Relaxed structures from a DFT study of InGaZnO4 (R3m) with Sn on 25% of the Zn sites (3.1×10²¹ cm⁻³); crystal with Ga and Zn in separate layers, periodic array of neutral dopants, at the undoped r2SCAN lattice

They can include metastable forms, forms that only their symmetry keeps from distorting, and reference structures, such as a clean host or a free molecule. Many lattices were held, and may come from another functional.

A doped cell (Ga4In4SnZn3O16), relaxed in r2SCAN on the undoped crystal's lattice:
{"group": "R3m", "cell": {"a": 6.621, "c": 25.765}, "sites": [["Ga", "3a", 0, 0, 0.5687], ["Ga", "9b", 0.1682, 0.3363, 0.8998], ["In", "3a", 0, 0, 0.7815], ["In", "9b", 0.1684, 0.3367, 0.1214], ["O", "3a", 0, 0, 0.0873], ["O", "3a", 0, 0, 0.4928], ["O", "3a", 0, 0, 0.645], ["O", "3a", 0, 0, 0.9083], ["O", "9b", 0.0041, 0.5021, 0.0771], ["O", "9b", 0.0139, 0.507, 0.4931], ["O", "9b", 0.1683, 0.3366, 0.2324], ["O", "9b", 0.1792, 0.3585, 0.975], ["Sn", "3a", 0, 0, 0.0017], ["Zn", "9b", 0.1674, 0.3347, 0.335]]}
